Computed properties of Ti3Te4S2 (P1)

Ti3Te4S2 was modelled from MoSe2 (R3m) by replacing Mo by Ti, then replacing Se by Te, then replacing 33.3% of the Te by S in an ordered pattern.

The DFT code relaxed the cell in rVV10, with the DFT code's soft PAW datasets, plane waves to 420 eV, Gaussian smearing of 0.1 eV. A copy was also relaxed with the hybrid HSE06+D3(BJ) and r2SCAN+D3(BJ).

Computing times, on virtual CPUs of a shared AMD EPYC server
Method | k-points | One run
rVV10 | 6×6×5 | 2.2 min on 1 CPU
r2SCAN+D3(BJ) | 6×6×5 | 2.2 min on 1 CPU
HSE06+D3(BJ) | 6×6×5 | 2.4 min on 8 CPUs
One run is the wall time to compute the 9-atom cell from scratch, at fixed geometry with those k-points, plus any analysis of its bands, orbitals and charges, which differs between methods.

The formation energy's elemental references include the S8 molecule. HSE06+D3(BJ): In tests on layered crystals, this functional made a layer's own lattice about 1% too small, and put the layers about 3% too close. HSE06+D3(BJ) tends to make a metal's bands too wide and its moments too large, so a GGA is often nearer to measurement. The density of states is a broadened average over interpolated bands, and can be 20% or more from the value at the Fermi level itself. The geometry comes from the rVV10 functional, which tends to make lattice constants too large, by up to about 3%.

The crystal is triclinic (P1). Its primitive cell in POSCAR format:
Ti3Te4S2
1.0
-5.4441 -3.1569 -0.3077
-5.4547 3.1648 -0.4009
1.3964 -0.962 -6.632
S Te Ti
2 4 3
Direct
0.3428 0.621 0.8024
0.6567 0.0459 0.1983
0.6821 0.9337 0.7034
0.0097 0.2772 0.7449
0.9872 0.391 0.2553
0.3188 0.7328 0.297
0.0016 0.9797 0.0055
0.354 0.3315 0.997
0.6472 0.6872 0.9966

Property | Method and value
Formation energy (eV/atom) | rVV10 gives −0.798, HSE06+D3(BJ) gives −0.953, r2SCAN+D3(BJ) gives −0.953
Volume per atom (Å³) | rVV10 gives 25.79, HSE06+D3(BJ) gives 23.21, r2SCAN+D3(BJ) gives 25.19
Bulk modulus (GPa) | r2SCAN+D3(BJ) gives 32
Density of states within 0.4 eV of E_F (states/eV per atom) | rVV10 gives 0.77, HSE06+D3(BJ) gives 0.31, r2SCAN+D3(BJ) gives 0.56

It has no band gap in rVV10, and the states at the Fermi level are mainly Ti d. It has none in HSE06+D3(BJ) either.

At 0 K, rVV10 finds almost no stiffness against one strain, though r2SCAN+D3(BJ) finds no imaginary vibration at the zone centre.